Relaxed structures: Au3InSn4

Biaxial strain was applied to Au3InSn4 in the (11-20) plane. Positive strain is tensile. Indices refer to the conventional cell of the ordered crystal (P-3m1). The atoms and the rest of the lattice relaxed, so that the only stress is the imposed one.

Au3InSn4 (P-3m1), -0.75% biaxial strain in the (11-20) plane, relaxed in PBEsol (VASP):
{"group": "C2/m", "cell": {"a": 7.523, "b": 4.418, "c": 23.108, "beta": 90.0}, "sites": [["Au", "2a", 0, 0, 0], ["Au", "2c", 0, 0, 0.5], ["Au", "4i", 0.0012, 0, 0.7396], ["Au", "4i", 0.0018, 0, 0.6189], ["In", "4i", 0.0011, 0, 0.8676], ["Sn", "4i", 0.1631, 0.5, 0.2094], ["Sn", "4i", 0.1636, 0.5, 0.4412], ["Sn", "4i", 0.1645, 0.5, 0.9473], ["Sn", "4i", 0.1661, 0.5, 0.6794]]}

Au3InSn4 (P-3m1), -1.5% biaxial strain in the (11-20) plane, relaxed in PBEsol (VASP):
{"group": "C2/m", "cell": {"a": 7.466, "b": 4.461, "c": 22.934, "beta": 90.0}, "sites": [["Au", "2a", 0, 0, 0], ["Au", "2c", 0, 0, 0.5], ["Au", "4i", 0.002, 0, 0.7404], ["Au", "4i", 0.0027, 0, 0.6194], ["In", "4i", 0.0014, 0, 0.8682], ["Sn", "4i", 0.1596, 0.5, 0.2086], ["Sn", "4i", 0.1608, 0.5, 0.441], ["Sn", "4i", 0.1617, 0.5, 0.9471], ["Sn", "4i", 0.1646, 0.5, 0.6799]]}

Au3InSn4 (P-3m1), -2.25% biaxial strain in the (11-20) plane, relaxed in PBEsol (VASP):
{"group": "C2/m", "cell": {"a": 7.409, "b": 4.502, "c": 22.759, "beta": 90.0}, "sites": [["Au", "2a", 0, 0, 0], ["Au", "2c", 0, 0, 0.5], ["Au", "4i", 0.0026, 0, 0.7412], ["Au", "4i", 0.0043, 0, 0.6198], ["In", "4i", 0.002, 0, 0.8686], ["Sn", "4i", 0.1564, 0.5, 0.2079], ["Sn", "4i", 0.1578, 0.5, 0.4408], ["Sn", "4i", 0.1596, 0.5, 0.9468], ["Sn", "4i", 0.1635, 0.5, 0.6803]]}

Au3InSn4 (P-3m1), -2.25% biaxial strain in the (11-20) plane, other dimensions held, relaxed in PBEsol (VASP):
{"group": "C2/m", "cell": {"a": 7.409, "b": 4.376, "c": 22.759, "beta": 90.0}, "sites": [["Au", "2a", 0, 0, 0], ["Au", "2c", 0, 0, 0.5], ["Au", "4i", 0.0012, 0, 0.7412], ["Au", "4i", 0.0017, 0, 0.6199], ["In", "4i", 0.0008, 0, 0.8688], ["Sn", "4i", 0.1619, 0.5, 0.2067], ["Sn", "4i", 0.1625, 0.5, 0.4407], ["Sn", "4i", 0.1631, 0.5, 0.9459], ["Sn", "4i", 0.1649, 0.5, 0.6804]]}
